Computed properties of CsRb2Au3 (P4/mmm)

The starting structure is a calculated one from the Alexandria database (agm003434327).

VASP relaxed the cell in r2SCAN, with PBE PAW potentials (Rb_sv, Cs_sv, Au), a 450 eV cutoff, Gaussian smearing of 0.1 eV. That geometry also served for the hybrid HSE06 (VASP). A copy was also relaxed with PBEsol (VASP) and the machine-learned potential PET-OMat-S.

Computing times, on virtual CPUs of a shared Intel Xeon server
Method | k-points | One run
r2SCAN (VASP) | 9×9×3 | not given
r2SCAN (GPAW) | 9×9×3 | 2.4 min on 8 CPUs
PBEsol (VASP) | 9×9×3 | not given
rSCAN (VASP) | 9×9×3 | not given
TASK (GPAW) | 9×9×3 | 3.3 min on 2 CPUs
HSE06 (VASP) | 5×5×2 | not given
PET-OMat-S | n/a | under 1 s on 1 CPU
One run is the wall time to compute the 6-atom cell from scratch, at fixed geometry with those k-points, plus any analysis of its bands, orbitals and charges, which differs between methods.

The crystal is tetragonal (P4/mmm). Its primitive cell in extended XYZ format, in Å:
6
Lattice="4.1607 0 0 0 4.1607 0 0 0 12.4558" pbc="T T T"
Rb 0 0 4.211
Rb 0 0 8.244
Cs 0 0 0
Au 2.08 2.08 6.228
Au 2.08 2.08 2.235
Au 2.08 2.08 10.22

Property | Method and value
Band gap (eV) | r2SCAN gives 0.78, HSE06 gives 0.58, PBEsol gives 0.25
Formation energy (eV/atom) | r2SCAN gives −0.333, PBEsol gives −0.132, PET-OMat-S gives −0.307
Volume per atom (Å³) | r2SCAN gives 35.94, PBEsol gives 33.76, PET-OMat-S gives 38.49
Bulk modulus (GPa) | PBEsol gives 16, PET-OMat-S gives 12
Harmonic-mean hole mass (m_e) | r2SCAN gives 0.19
Shear modulus (GPa) | PBEsol gives 9, PET-OMat-S gives 7
Debye temperature from elasticity (K) | PBEsol gives 111, PET-OMat-S gives 101
Highest TO phonon at Γ (cm⁻¹) | r2SCAN gives 93, PBEsol gives 95, PET-OMat-S gives 87

In r2SCAN the gap is indirect; the valence edge is mainly Au s; the conduction edge is mainly Au p and Rb s. TASK in the program GPAW disagrees on the band gap, giving 2.21 eV.

At 0 K, r2SCAN finds no imaginary vibration at the zone centre.